Relaxed structures: IrSi

The crystal structure of IrSi was changed from Pnma to CsCl type, wurtzite or zinc blende. The composition was held, and the atoms and the lattice relaxed within each structure's symmetry.

IrSi (P63mc), unstable to distortion according to a learned potential, relaxed in PBEsol (VASP):
{"group": "P6_3mc", "cell": {"a": 3.765, "c": 6.108}, "sites": [["Ir", "2b", "1/3", "2/3", 0.9994], ["Si", "2b", "1/3", "2/3", 0.3766]]}

IrSi (F-43m), unstable to distortion according to a learned potential, relaxed in PBEsol (VASP):
{"group": "F-43m", "cell": {"a": 5.303}, "sites": [["Ir", "4a", 0, 0, 0], ["Si", "4d", 0.25, 0.25, 0.75]]}
